Relaxed structures: Pt5Se8Te2

One point defect at a time was put into Pt5Se8Te2: Se vacancy (site 8 of 8); Pt-on-Te antisite (site 1 of 2); Pt vacancy (site 1 of 5). The perfect cell has 45 atoms. Its lattice was held, and the atoms relaxed.

Pt5Se8Te2 (P3m1), relaxed in r2SCAN+D3(BJ):
{"group": "P3m1", "cell": {"a": 3.8, "c": 25.819}, "sites": [["Pt", "1a", 0, 0, 0.193], ["Pt", "1a", 0, 0, 0.4023], ["Pt", "1a", 0, 0, 0.5958], ["Pt", "1a", 0, 0, 0.8059], ["Pt", "1a", 0, 0, 0.9994], ["Se", "1b", "1/3", "2/3", 0.0482], ["Se", "1b", "1/3", "2/3", 0.4513], ["Se", "1b", "1/3", "2/3", 0.8549], ["Se", "1c", "2/3", "1/3", 0.1424], ["Se", "1c", "2/3", "1/3", 0.3536], ["Se", "1c", "2/3", "1/3", 0.5451], ["Se", "1c", "2/3", "1/3", 0.7572], ["Se", "1c", "2/3", "1/3", 0.9507], ["Te", "1b", "1/3", "2/3", 0.2486], ["Te", "1b", "1/3", "2/3", 0.6515]]}

Pt5Se8Te2 (P3m1), relaxed in rVV10:
{"group": "P3m1", "cell": {"a": 3.894, "c": 25.781}, "sites": [["Pt", "1a", 0, 0, 0.0009], ["Pt", "1a", 0, 0, 0.1948], ["Pt", "1a", 0, 0, 0.4035], ["Pt", "1a", 0, 0, 0.5979], ["Pt", "1a", 0, 0, 0.8064], ["Se", "1b", "1/3", "2/3", 0.1448], ["Se", "1b", "1/3", "2/3", 0.5479], ["Se", "1b", "1/3", "2/3", 0.9512], ["Se", "1c", "2/3", "1/3", 0.0506], ["Se", "1c", "2/3", "1/3", 0.2445], ["Se", "1c", "2/3", "1/3", 0.4552], ["Se", "1c", "2/3", "1/3", 0.6476], ["Se", "1c", "2/3", "1/3", 0.858], ["Te", "1b", "1/3", "2/3", 0.3468], ["Te", "1b", "1/3", "2/3", 0.7498]]}

A neutral Se vacancy (site 8 of 8) in Pt5Se8Te2 (P3m1), 45-atom cell, relaxed in r2SCAN+D3(BJ):
{"group": "P31m", "cell": {"a": 6.582, "c": 25.819}, "sites": [["Pt", "3c", 0, 0.6656, 0.9952], ["Pt", "3c", 0, 0.6663, 0.4059], ["Pt", "3c", 0, 0.6664, 0.6013], ["Pt", "3c", 0, 0.6665, 0.1906], ["Pt", "3c", 0, 0.6682, 0.8024], ["Se", "1a", 0, 0, 0.0431], ["Se", "1a", 0, 0, 0.4553], ["Se", "2b", "1/3", "2/3", 0.0439], ["Se", "2b", "1/3", "2/3", 0.4547], ["Se", "2b", "1/3", "2/3", 0.851], ["Se", "3c", 0, 0.317, 0.7563], ["Se", "3c", 0, 0.3309, 0.946], ["Se", "3c", 0, 0.3322, 0.5507], ["Se", "3c", 0, 0.3333, 0.357], ["Se", "3c", 0, 0.3335, 0.1399], ["Te", "1a", 0, 0, 0.2464], ["Te", "1a", 0, 0, 0.6594], ["Te", "2b", "1/3", "2/3", 0.2464], ["Te", "2b", "1/3", "2/3", 0.6562]]}

A neutral Se vacancy (site 8 of 8) in Pt5Se8Te2 (P3m1), 45-atom cell, relaxed in rVV10:
{"group": "P31m", "cell": {"a": 6.745, "c": 25.781}, "sites": [["Pt", "3c", 0, 0.3312, 0.1962], ["Pt", "3c", 0, 0.3336, 0.8074], ["Pt", "3c", 0, 0.3339, 0.5964], ["Pt", "3c", 0, 0.3339, 0.4009], ["Pt", "3c", 0, 0.3345, 0.0034], ["Se", "1a", 0, 0, 0.5457], ["Se", "1a", 0, 0, 0.9546], ["Se", "2b", "1/3", "2/3", 0.147], ["Se", "2b", "1/3", "2/3", 0.5466], ["Se", "2b", "1/3", "2/3", 0.9537], ["Se", "3c", 0, 0.6665, 0.8591], ["Se", "3c", 0, 0.6672, 0.6461], ["Se", "3c", 0, 0.6685, 0.0536], ["Se", "3c", 0, 0.6691, 0.4524], ["Se", "3c", 0, 0.6845, 0.2434], ["Te", "1a", 0, 0, 0.3414], ["Te", "1a", 0, 0, 0.7506], ["Te", "2b", "1/3", "2/3", 0.3448], ["Te", "2b", "1/3", "2/3", 0.7508]]}

A neutral Pt-on-Te antisite (site 1 of 2) in Pt5Se8Te2 (P3m1), 45-atom cell, relaxed in r2SCAN+D3(BJ):
{"group": "P31m", "cell": {"a": 6.582, "c": 25.819}, "sites": [["Pt", "1a", 0, 0, 0.2603], ["Pt", "3c", 0, 0.6648, 0.3934], ["Pt", "3c", 0, 0.6664, 0.0055], ["Pt", "3c", 0, 0.6667, 0.8082], ["Pt", "3c", 0, 0.6668, 0.5895], ["Pt", "3c", 0, 0.6751, 0.2], ["Se", "1a", 0, 0, 0.055], ["Se", "1a", 0, 0, 0.4418], ["Se", "1a", 0, 0, 0.8573], ["Se", "2b", "1/3", "2/3", 0.0542], ["Se", "2b", "1/3", "2/3", 0.4418], ["Se", "2b", "1/3", "2/3", 0.857], ["Se", "3c", 0, 0.3171, 0.3427], ["Se", "3c", 0, 0.3322, 0.5387], ["Se", "3c", 0, 0.3331, 0.9568], ["Se", "3c", 0, 0.3331, 0.7592], ["Se", "3c", 0, 0.3332, 0.1511], ["Te", "1a", 0, 0, 0.6453], ["Te", "2b", "1/3", "2/3", 0.2539], ["Te", "2b", "1/3", "2/3", 0.6454]]}

A neutral Pt-on-Te antisite (site 1 of 2) in Pt5Se8Te2 (P3m1), 45-atom cell, relaxed in rVV10:
{"group": "P31m", "cell": {"a": 6.745, "c": 25.781}, "sites": [["Pt", "1a", 0, 0, 0.7391], ["Pt", "3c", 0, 0.3248, 0.8012], ["Pt", "3c", 0, 0.3331, 0.4071], ["Pt", "3c", 0, 0.3334, 0.1943], ["Pt", "3c", 0, 0.3338, 0.9974], ["Pt", "3c", 0, 0.335, 0.6034], ["Se", "1a", 0, 0, 0.1439], ["Se", "1a", 0, 0, 0.5534], ["Se", "1a", 0, 0, 0.9467], ["Se", "2b", "1/3", "2/3", 0.1443], ["Se", "2b", "1/3", "2/3", 0.5544], ["Se", "2b", "1/3", "2/3", 0.9477], ["Se", "3c", 0, 0.6672, 0.2441], ["Se", "3c", 0, 0.6675, 0.0471], ["Se", "3c", 0, 0.6679, 0.4589], ["Se", "3c", 0, 0.6685, 0.8512], ["Se", "3c", 0, 0.685, 0.6555], ["Te", "1a", 0, 0, 0.3502], ["Te", "2b", "1/3", "2/3", 0.3504], ["Te", "2b", "1/3", "2/3", 0.7464]]}

A neutral Pt vacancy (site 1 of 5) in Pt5Se8Te2 (P3m1), 45-atom cell, relaxed in r2SCAN+D3(BJ):
{"group": "P31m", "cell": {"a": 6.582, "c": 25.819}, "sites": [["Pt", "1a", 0, 0, 0.1844], ["Pt", "1a", 0, 0, 0.4015], ["Pt", "1a", 0, 0, 0.6], ["Pt", "1a", 0, 0, 0.8119], ["Pt", "2b", "1/3", "2/3", 0.185], ["Pt", "2b", "1/3", "2/3", 0.4015], ["Pt", "2b", "1/3", "2/3", 0.6002], ["Pt", "2b", "1/3", "2/3", 0.8124], ["Pt", "2b", "1/3", "2/3", 0.9974], ["Se", "3c", 0, 0.3333, 0.4504], ["Se", "3c", 0, 0.3365, 0.8621], ["Se", "3c", 0, 0.3484, 0.0473], ["Se", "3c", 0, 0.6524, 0.9477], ["Se", "3c", 0, 0.6623, 0.1334], ["Se", "3c", 0, 0.6665, 0.3525], ["Se", "3c", 0, 0.6665, 0.5494], ["Se", "3c", 0, 0.6666, 0.764], ["Te", "3c", 0, 0.3321, 0.2407], ["Te", "3c", 0, 0.3332, 0.6559]]}

A neutral Pt vacancy (site 1 of 5) in Pt5Se8Te2 (P3m1), 45-atom cell, relaxed in rVV10:
{"group": "P31m", "cell": {"a": 6.745, "c": 25.781}, "sites": [["Pt", "1a", 0, 0, 0.1913], ["Pt", "1a", 0, 0, 0.4014], ["Pt", "1a", 0, 0, 0.5988], ["Pt", "1a", 0, 0, 0.8112], ["Pt", "2b", "1/3", "2/3", 0.0018], ["Pt", "2b", "1/3", "2/3", 0.1911], ["Pt", "2b", "1/3", "2/3", 0.4013], ["Pt", "2b", "1/3", "2/3", 0.5988], ["Pt", "2b", "1/3", "2/3", 0.8105], ["Se", "3c", 0, 0.3332, 0.2403], ["Se", "3c", 0, 0.3335, 0.453], ["Se", "3c", 0, 0.3337, 0.6486], ["Se", "3c", 0, 0.338, 0.8633], ["Se", "3c", 0, 0.3485, 0.0527], ["Se", "3c", 0, 0.6508, 0.9509], ["Se", "3c", 0, 0.6631, 0.1401], ["Se", "3c", 0, 0.6667, 0.5489], ["Te", "3c", 0, 0.6667, 0.3446], ["Te", "3c", 0, 0.6677, 0.754]]}
